Computed properties of HfZrCN (P21/m)

The starting structure is that of HfN (Fm-3m), with 1/2 of the Hf replaced by Zr and 1/2 of the N replaced by C in one ordered arrangement.

VASP relaxed the cell in PBEsol, with PBE PAW potentials (C, N, Zr_sv, Hf_pv), a 520 eV cutoff, Gaussian smearing of 0.1 eV. A copy was also relaxed with the machine-learned potential MACE-MPA-0.

Computing times, on virtual CPUs of a shared server
Method | k-points | One run
PBEsol (VASP) | 7×12×7 | 2.6 min on 2 CPUs
MACE-MPA-0 | n/a | under 1 s on 1 CPU
One run is the wall time to compute the 8-atom cell from scratch, at fixed geometry with those k-points, plus any analysis of its bands, orbitals and charges, which differs between methods.

The density of states is a broadened average over interpolated bands, and can be 20% or more from the value at the Fermi level itself. The formation energy's elemental references include diamond-cubic C. The k-mesh alone can make changes of about 3% in the density of states, so its trend here is hardly resolved.

The crystal is monoclinic, P21/m (No. 11), with a = 5.614 Å, b = 3.239 Å, c = 5.620 Å, β = 109.5°. Its sites are C 2e (0.002, 1/4, 0.753); N 2e (0.498, 1/4, 0.242); Zr 2e (0.248, 1/4, 0.499); Hf 2e (0.752, 1/4, 0.001).

At 0 K, MACE-MPA-0 finds no imaginary vibration in a supercell of 16 atoms.

Formation energy (eV/atom): PBEsol gives −1.531, MACE-MPA-0 gives −1.429
Volume per atom (Å³): PBEsol gives 12.04, MACE-MPA-0 gives 12.27
Bulk modulus (GPa): MACE-MPA-0 gives 263
Density of states at E_F (states/eV per atom): PBEsol gives 0.25

It has no band gap in PBEsol, and the states at the Fermi level are mainly Zr d and Hf d.